Relaxed structures: BaAu8Zn4

In BaAu8Zn4, one Au atom in 16 (14-fold site) was replaced by Ag or Pt. All runs used one cell of 26 atoms, in which the atoms and the lattice relaxed.

BaAu8Zn4 (C2/m), relaxed in r2SCAN:
{"group": "C2/m", "cell": {"a": 10.632, "b": 9.352, "c": 5.428, "beta": 118.49}, "sites": [["Au", "4g", 0, 0.3421, 0], ["Au", "4h", 0, 0.2248, 0.5], ["Au", "4i", 0.157, 0.5, 0.6826], ["Au", "4i", 0.2253, 0, 0.7077], ["Ba", "2a", 0, 0, 0], ["Zn", "4e", 0.25, 0.25, 0], ["Zn", "4f", 0.25, 0.25, 0.5]]}

BaAu8Zn4 (C2/m), relaxed in PBEsol:
{"group": "C2/m", "cell": {"a": 10.568, "b": 9.263, "c": 5.359, "beta": 118.81}, "sites": [["Au", "4g", 0, 0.3443, 0], ["Au", "4h", 0, 0.2238, 0.5], ["Au", "4i", 0.1551, 0.5, 0.6744], ["Au", "4i", 0.2241, 0, 0.7113], ["Ba", "2a", 0, 0, 0], ["Zn", "4e", 0.25, 0.25, 0], ["Zn", "4f", 0.25, 0.25, 0.5]]}

Ag substituting for Au (14-fold site) in BaAu8Zn4 (C2/m), 1 in 16, relaxed in r2SCAN:
26
Lattice="4.6747 -4.6856 2.7013 4.6747 4.6856 -2.7013 4.6747 4.6972 8.1226" pbc="T T T"
Ba 0.036 0 0
Ag 3.35 0 0
Au 6.211 0 0
Au 4.655 2.593 0.01
Au 6.791 4.692 -0.05
Zn 6.996 -2.312 1.345
Zn 7.004 2.363 1.351
Zn 7 7.02 1.362
Au 4.662 -1.473 2.678
Au 7.244 0.031 2.71
Au 4.654 1.487 2.698
Au 9.344 2.126 2.704
Au 7.853 4.691 2.711
Zn 6.99 -2.304 4.055
Zn 7 2.363 4.059
Zn 7.004 7.019 4.07
Au 6.144 0.006 5.412
Ba 9.345 0.006 5.412
Au 4.669 2.571 5.418
Au 9.329 3.211 5.424
Au 9.337 6.17 5.444
Au 6.791 4.691 5.471
Zn 6.99 2.315 6.769
Zn 11.67 7.009 6.778
Au 7.244 -0.02 8.114
Au 9.33 2.104 8.113

Ag substituting for Au (14-fold site) in BaAu8Zn4 (C2/m), 1 in 16, relaxed in PBEsol:
26
Lattice="4.6329 -4.6248 2.6455 4.6329 4.6248 -2.6455 4.6329 4.6873 8.0433" pbc="T T T"
Ba 0.022 0 0
Ag 3.303 0 0
Au 6.12 0 0
Au 4.62 2.57 0.042
Au 6.713 4.643 -0.013
Zn 6.94 -2.292 1.319
Zn 6.942 2.343 1.347
Zn 6.94 6.957 1.378
Au 4.625 -1.423 2.609
Au 7.189 0.035 2.676
Au 4.618 1.461 2.711
Au 9.261 2.101 2.656
Au 7.81 4.656 2.699
Zn 6.936 -2.272 3.995
Zn 6.94 2.355 4.02
Zn 6.942 6.969 4.051
Au 6.066 0.031 5.344
Ba 9.261 0.031 5.344
Au 9.251 3.226 5.332
Au 4.628 2.586 5.388
Au 6.713 4.669 5.411
Au 9.258 6.11 5.434
Zn 6.936 2.334 6.694
Zn 11.573 6.979 6.725
Au 7.189 0.027 8.013
Au 9.253 2.118 8.001

Pt substituting for Au (14-fold site) in BaAu8Zn4 (C2/m), 1 in 16, relaxed in r2SCAN:
26
Lattice="4.6946 -4.5491 2.5788 4.6946 4.5491 -2.5788 4.6946 4.8684 8.2834" pbc="T T T"
Ba 0.017 0 0
Pt 3.165 0 0
Au 6.176 0 0
Au 6.798 4.61 0.15
Au 4.708 2.495 0.233
Zn 2.355 -2.219 1.271
Zn 2.347 2.266 1.373
Zn 7.044 2.332 1.434
Au 4.691 -1.335 2.431
Au 9.391 2.179 2.617
Au 7.297 0.05 2.723
Au 7.889 4.709 2.852
Au 4.698 1.516 2.99
Zn 7.035 2.434 4.157
Au 9.392 3.353 5.293
Au 6.179 0.16 5.431
Ba 9.378 0.16 5.431
Au 6.798 4.808 5.555
Au 4.697 2.69 5.667
Au 9.386 6.204 5.853
Zn 7.035 -2.115 6.705
Zn 11.739 2.536 6.849
Zn 7.042 2.603 6.91
Zn 7.05 7.087 7.013
Au 7.297 0.269 8.139
Au 9.402 2.374 8.05

Pt substituting for Au (14-fold site) in BaAu8Zn4 (C2/m), 1 in 16, relaxed in PBEsol:
26
Lattice="4.63 -4.5596 2.6126 4.63 4.5596 -2.6126 4.63 4.7187 8.1083" pbc="T T T"
Ba 0.024 0 0
Pt 3.158 0 0
Au 6.06 0 0
Au 4.641 2.505 0.11
Au 6.702 4.59 0.075
Zn 2.325 -2.229 1.283
Zn 2.314 2.254 1.338
Zn 6.951 2.305 1.371
Au 4.629 -1.372 2.541
Au 9.258 2.109 2.64
Au 7.194 0.019 2.681
Au 7.806 4.639 2.748
Au 4.627 1.463 2.807
Zn 6.938 2.355 4.061
Au 9.257 3.256 5.302
Au 6.072 0.08 5.36
Ba 9.25 0.08 5.36
Au 6.702 4.688 5.42
Au 4.628 2.61 5.468
Au 9.259 6.091 5.567
Zn 6.938 -2.195 6.66
Zn 11.581 2.414 6.737
Zn 6.944 2.464 6.77
Zn 6.955 6.947 6.825
Au 7.194 0.14 8.04
Au 9.271 2.213 7.998
